Crystal record: Ti2MoCu6 (P6/mmm)

This crystal was modelled from Ti2TaCu6 (P6/mmm) by replacing Ta by Mo.

How was it computed?
We optimised the atoms and lattice with plane-wave r2SCAN in our DFT code, keeping the symmetry. For comparison we relaxed it with PBEsol (our DFT code).

Computing times, on virtual CPUs of a shared AMD EPYC server
Method | k-points | One run
r2SCAN (our DFT code) | 5×5×12 | 35 s on 1 CPU
PBEsol (our DFT code) | 5×5×12 | 35 s on 1 CPU
mBEEF (VASP) | 5×5×12 | not given
MS2 (GPAW) | 5×5×12 | not given
HSE06 (our DFT code) | 5×5×11 | 36 s on 6 CPUs
One run is the wall time to compute the 9-atom cell from scratch, at fixed geometry with those k-points, plus any analysis of its bands, orbitals and charges, which differs between methods.

The resistivity is only the part that phonons cause in a perfect, ordered crystal, by the Boltzmann equation with harmonic phonons and no thermal expansion. In tests, half of 74 compounds measured 1.1 to 2 times r2SCAN's value, or 1.2 to 2.1 times PBEsol's, in part from their defects. A quarter measured more, carbides often several times as much, and a few about a third less than was computed. The mean over directions is the inverse of the mean conductivity, and is near a polycrystal's value.

What does the calculation predict?
Property | r2SCAN | PBEsol
Formation energy (eV/atom) | −0.022 | −0.046
Volume per atom (Å³) | 12.85 | 12.65
Resistivity from phonons at 300 K (mean over directions), in μΩ cm | 21.3 | 19.4
Bulk modulus (GPa) | n/a | 175

It has no band gap in r2SCAN, and the states at the Fermi level are mainly Ti d and Mo d. It has none in HSE06 either.

What is known of its stability?
At 0 K, r2SCAN finds no imaginary vibration in a supercell of 180 atoms, though the machine-learned potential PET-MAD-S 1.6 finds a vibration that is very soft or unstable.

Where are the atoms?
The crystal is hexagonal (P6/mmm). Its primitive cell in fractional coordinates:
a, b, c = 7.291, 7.291, 2.512 Å; α, β, γ = 90°, 90°, 120°
Ti 0.3333 0.6667 0
Ti 0.6667 0.3333 0
Cu 0.3329 0 0.5
Cu 0.6671 0 0.5
Cu 0.3329 0.3329 0.5
Cu 0.6671 0.6671 0.5
Cu 0 0.3329 0.5
Cu 0 0.6671 0.5
Mo 0 0 0